Trigonal CsRbSnF6 from first principles

CsRbSnF6 was built from CsRbTiF6 (P3m1; itself made from Cs2SnF6 by substitution) by replacing Ti by Sn.

How was it computed?
We optimised the atoms and lattice with plane-wave PBEsol in Quantum ESPRESSO, keeping the symmetry. We then ran the hybrid PBE0 (VASP) and LAK (VASP) on the result. For comparison we relaxed it with the machine-learned potential PET-MAD-S 1.6.

Computing times, on virtual CPUs of a shared server
Method | k-points | One run
PBEsol (Quantum ESPRESSO) | 5×5×5 | 2.4 min on 2 CPUs
LAK (VASP) | 5×5×5 | not given
PBE0 (VASP) | 3×3×3 | not given
PET-MAD-S 1.6 | n/a | under 1 s on 1 CPU
One run is the wall time to compute the 9-atom cell from scratch, at fixed geometry with those k-points, plus any analysis of its bands, orbitals and charges, which differs between methods.

Where are the atoms?
The crystal is trigonal (P3m1). Its primitive cell in extended XYZ format, in Å:
9
Lattice="6.182 0 0 -3.091 5.3538 0 0 0 4.9202" pbc="T T T"
F 4.738 0.834 1.094
F 3.091 3.686 1.094
F 1.444 0.834 1.094
F -1.66 4.527 3.825
F 0 1.653 3.825
F 1.66 4.527 3.825
Sn 0 0 0.008
Rb 3.091 1.785 3.437
Cs 0 3.569 1.479

Sn has 6 F at 1.99 Å.

What is known of its stability?
At 0 K, PET-MAD-S 1.6 finds no imaginary vibration in a supercell of 72 atoms.

What does the calculation predict?
Property | Method and value
Band gap (eV) | PBEsol gives 5.46, PBE0 gives 8.57, LAK gives 6.48
Formation energy (eV/atom) | PBEsol gives −2.770, PET-MAD-S 1.6 gives −3.019
Volume per atom (Å³) | PBEsol gives 18.09, PET-MAD-S 1.6 gives 18.05
Bulk modulus (GPa) | PET-MAD-S 1.6 gives 28
Harmonic-mean electron mass (m_e) | PBEsol gives 0.652, LAK gives 0.611

In PBEsol the gap is nearly direct; the valence edge is mainly F p; the conduction edge is mainly Sn s, Cs s and F p.